Relaxed structures: Al4PAsSb2

In Al4PAsSb2, every P atom was replaced by N or Bi. Each began in the structure of Al4PAsSb2, and the atoms and the lattice relaxed within its symmetry.

Al4PAsSb2 (R3m), relaxed in rev-vdW-DF2 (VASP):
{"group": "R3m", "cell": {"a": 4.17, "c": 41.026}, "sites": [["Al", "3a", 0, 0, 0.2482], ["Al", "3a", 0, 0, 0.5069], ["Al", "3a", 0, 0, 0.7503], ["Al", "3a", 0, 0, 0.9939], ["As", "3a", 0, 0, 0.9336], ["P", "3a", 0, 0, 0.1901], ["Sb", "3a", 0, 0, 0.4417], ["Sb", "3a", 0, 0, 0.6853]]}

Al4PAsSb2 (R3m), relaxed in mBEEF (VASP):
{"group": "R3m", "cell": {"a": 4.149, "c": 40.79}, "sites": [["Al", "3a", 0, 0, 0.006], ["Al", "3a", 0, 0, 0.2496], ["Al", "3a", 0, 0, 0.4933], ["Al", "3a", 0, 0, 0.7518], ["As", "3a", 0, 0, 0.0662], ["P", "3a", 0, 0, 0.8099], ["Sb", "3a", 0, 0, 0.3147], ["Sb", "3a", 0, 0, 0.5585]]}

Al4PAsSb2 (R3m), relaxed in r2SCAN+D3(BJ) (VASP):
{"group": "R3m", "cell": {"a": 4.134, "c": 40.677}, "sites": [["Al", "3a", 0, 0, 0.2483], ["Al", "3a", 0, 0, 0.5069], ["Al", "3a", 0, 0, 0.7503], ["Al", "3a", 0, 0, 0.9938], ["As", "3a", 0, 0, 0.9336], ["P", "3a", 0, 0, 0.1901], ["Sb", "3a", 0, 0, 0.4417], ["Sb", "3a", 0, 0, 0.6853]]}

Al4PAsSb2 (R3m), relaxed in SCAN0 (VASP):
{"group": "R3m", "cell": {"a": 4.124, "c": 40.627}, "sites": [["Al", "3a", 0, 0, 0.2483], ["Al", "3a", 0, 0, 0.5067], ["Al", "3a", 0, 0, 0.7503], ["Al", "3a", 0, 0, 0.9939], ["As", "3a", 0, 0, 0.9337], ["P", "3a", 0, 0, 0.19], ["Sb", "3a", 0, 0, 0.4416], ["Sb", "3a", 0, 0, 0.6854]]}

Al4PAsSb2 (R3m), relaxed in LDA (CP2K):
{"group": "R3m", "cell": {"a": 4.111, "c": 40.384}, "sites": [["Al", "3a", 0, 0, 0.2483], ["Al", "3a", 0, 0, 0.5066], ["Al", "3a", 0, 0, 0.7504], ["Al", "3a", 0, 0, 0.9942], ["As", "3a", 0, 0, 0.9337], ["P", "3a", 0, 0, 0.1899], ["Sb", "3a", 0, 0, 0.4415], ["Sb", "3a", 0, 0, 0.6854]]}

Al4NAsSb2 (R3m), unstable to distortion according to a learned potential, relaxed in r2SCAN (our DFT code):
{"group": "R3m", "cell": {"a": 3.986, "c": 39.532}, "sites": [["Al", "3a", 0, 0, 0.2395], ["Al", "3a", 0, 0, 0.5143], ["Al", "3a", 0, 0, 0.7523], ["Al", "3a", 0, 0, 0.9901], ["As", "3a", 0, 0, 0.9286], ["N", "3a", 0, 0, 0.1923], ["Sb", "3a", 0, 0, 0.4473], ["Sb", "3a", 0, 0, 0.6857]]}

Al4NAsSb2 (R3m), unstable to distortion according to a learned potential, relaxed in PBEsol (our DFT code):
{"group": "R3m", "cell": {"a": 3.955, "c": 39.702}, "sites": [["Al", "3a", 0, 0, 0.0104], ["Al", "3a", 0, 0, 0.2479], ["Al", "3a", 0, 0, 0.485], ["Al", "3a", 0, 0, 0.761], ["As", "3a", 0, 0, 0.0715], ["N", "3a", 0, 0, 0.8081], ["Sb", "3a", 0, 0, 0.314], ["Sb", "3a", 0, 0, 0.5521]]}

Al4NAsSb2 (R3m), unstable to distortion according to a learned potential, relaxed in HSE06 (our DFT code):
{"group": "R3m", "cell": {"a": 3.981, "c": 39.454}, "sites": [["Al", "3a", 0, 0, 0.2393], ["Al", "3a", 0, 0, 0.5143], ["Al", "3a", 0, 0, 0.7524], ["Al", "3a", 0, 0, 0.9903], ["As", "3a", 0, 0, 0.9285], ["N", "3a", 0, 0, 0.1921], ["Sb", "3a", 0, 0, 0.4473], ["Sb", "3a", 0, 0, 0.6857]]}

Al4NAsSb2 (R3m), unstable to distortion according to a learned potential, relaxed in LDA (CP2K):
{"group": "R3m", "cell": {"a": 3.936, "c": 39.201}, "sites": [["Al", "3a", 0, 0, 0.0099], ["Al", "3a", 0, 0, 0.2477], ["Al", "3a", 0, 0, 0.4854], ["Al", "3a", 0, 0, 0.7608], ["As", "3a", 0, 0, 0.0714], ["N", "3a", 0, 0, 0.8081], ["Sb", "3a", 0, 0, 0.3142], ["Sb", "3a", 0, 0, 0.5526]]}

Al4BiAsSb2 (R3m), relaxed in PBEsol (our DFT code):
{"group": "R3m", "cell": {"a": 4.302, "c": 42.21}, "sites": [["Al", "3a", 0, 0, 0.2552], ["Al", "3a", 0, 0, 0.4996], ["Al", "3a", 0, 0, 0.7482], ["Al", "3a", 0, 0, 0.9967], ["As", "3a", 0, 0, 0.9382], ["Bi", "3a", 0, 0, 0.1904], ["Sb", "3a", 0, 0, 0.4366], ["Sb", "3a", 0, 0, 0.6852]]}

Al4BiAsSb2 (R3m), relaxed in rev-vdW-DF2 (VASP):
{"group": "R3m", "cell": {"a": 4.334, "c": 42.514}, "sites": [["Al", "3a", 0, 0, 0.255], ["Al", "3a", 0, 0, 0.4997], ["Al", "3a", 0, 0, 0.7483], ["Al", "3a", 0, 0, 0.9967], ["As", "3a", 0, 0, 0.9382], ["Bi", "3a", 0, 0, 0.1903], ["Sb", "3a", 0, 0, 0.4366], ["Sb", "3a", 0, 0, 0.6852]]}

Al4BiAsSb2 (R3m), relaxed in mBEEF (VASP):
{"group": "R3m", "cell": {"a": 4.309, "c": 42.29}, "sites": [["Al", "3a", 0, 0, 0.2549], ["Al", "3a", 0, 0, 0.4997], ["Al", "3a", 0, 0, 0.7483], ["Al", "3a", 0, 0, 0.9967], ["As", "3a", 0, 0, 0.9384], ["Bi", "3a", 0, 0, 0.1901], ["Sb", "3a", 0, 0, 0.4367], ["Sb", "3a", 0, 0, 0.6852]]}

Al4BiAsSb2 (R3m), relaxed in r2SCAN+D3(BJ) (VASP):
{"group": "R3m", "cell": {"a": 4.296, "c": 42.176}, "sites": [["Al", "3a", 0, 0, 0.0034], ["Al", "3a", 0, 0, 0.2518], ["Al", "3a", 0, 0, 0.5004], ["Al", "3a", 0, 0, 0.7448], ["As", "3a", 0, 0, 0.0617], ["Bi", "3a", 0, 0, 0.8096], ["Sb", "3a", 0, 0, 0.3148], ["Sb", "3a", 0, 0, 0.5634]]}

Al4BiAsSb2 (R3m), relaxed in HSE06 (our DFT code):
{"group": "R3m", "cell": {"a": 4.308, "c": 42.267}, "sites": [["Al", "3a", 0, 0, 0.0032], ["Al", "3a", 0, 0, 0.2517], ["Al", "3a", 0, 0, 0.5003], ["Al", "3a", 0, 0, 0.7451], ["As", "3a", 0, 0, 0.0618], ["Bi", "3a", 0, 0, 0.8098], ["Sb", "3a", 0, 0, 0.3148], ["Sb", "3a", 0, 0, 0.5633]]}

Al4BiAsSb2 (R3m), relaxed in SCAN0 (VASP):
{"group": "R3m", "cell": {"a": 4.275, "c": 42.041}, "sites": [["Al", "3a", 0, 0, 0.2549], ["Al", "3a", 0, 0, 0.4999], ["Al", "3a", 0, 0, 0.7483], ["Al", "3a", 0, 0, 0.9965], ["As", "3a", 0, 0, 0.9381], ["Bi", "3a", 0, 0, 0.1903], ["Sb", "3a", 0, 0, 0.4368], ["Sb", "3a", 0, 0, 0.6852]]}

Al4BiAsSb2 (R3m), relaxed in LDA (CP2K):
{"group": "R3m", "cell": {"a": 4.262, "c": 41.778}, "sites": [["Al", "3a", 0, 0, 0.0032], ["Al", "3a", 0, 0, 0.2516], ["Al", "3a", 0, 0, 0.5002], ["Al", "3a", 0, 0, 0.7452], ["As", "3a", 0, 0, 0.0619], ["Bi", "3a", 0, 0, 0.8099], ["Sb", "3a", 0, 0, 0.3148], ["Sb", "3a", 0, 0, 0.5633]]}
